Crystal record: V6RuGe (Pm-3)

V6RuGe was derived from V6OsGe (Pm-3) by replacing Os by Ru.

PBE: plane-wave DFT (GPAW), gave the structure
MACE-MPA-0: machine-learned potential, relaxed for itself
AM05: plane-wave DFT (VASP), relaxed for itself

Computing times, on virtual CPUs of a shared server
Method | k-points | One run
PBE (GPAW) | 8×8×8 | 3.3 min on 2 CPUs
AM05 (VASP) | 8×8×8 | not given
revTPSS (VASP) | 8×8×8 | not given
MACE-MPA-0 | n/a | under 1 s on 1 CPU
One run is the wall time to compute the 8-atom cell from scratch, at fixed geometry with those k-points, plus any analysis of its bands, orbitals and charges, which differs between methods.

The density of states is a broadened average over interpolated bands, and can be 20% or more from the value at the Fermi level itself.

The crystal is cubic, Pm-3 (No. 200), with a = 4.774 Å. Its sites are V 6f (0, 1/2, 0.253); Ge 1a (0, 0, 0); Ru 1b (1/2, 1/2, 1/2).

Formation energy (eV/atom): PBE gives −0.291, MACE-MPA-0 gives −0.312, AM05 gives −0.322
Volume per atom (Å³): PBE gives 13.60, MACE-MPA-0 gives 13.23, AM05 gives 13.05
Bulk modulus (GPa): MACE-MPA-0 gives 194
Density of states at E_F (states/eV per atom): PBE gives 0.92, AM05 gives 0.87

It has no band gap in PBE, and the states at the Fermi level are mainly V d.

At 0 K, MACE-MPA-0 finds no imaginary vibration in a supercell of 64 atoms.